Relaxed structures: Ti2VC3

In Ti2VC3, every V atom was replaced by Zr or Hf. Each began in the structure of Ti2VC3, and the atoms and the lattice relaxed within its symmetry.

Ti2ZrC3 (I4/mmm), held on the lattice of Ti2VC3, relaxed in r2SCAN:
{"group": "I4/mmm", "cell": {"a": 3.019, "c": 12.761}, "sites": [["C", "2b", 0, 0, 0.5], ["C", "4e", 0, 0, 0.1717], ["Ti", "4e", 0, 0, 0.3303], ["Zr", "2a", 0, 0, 0]]}
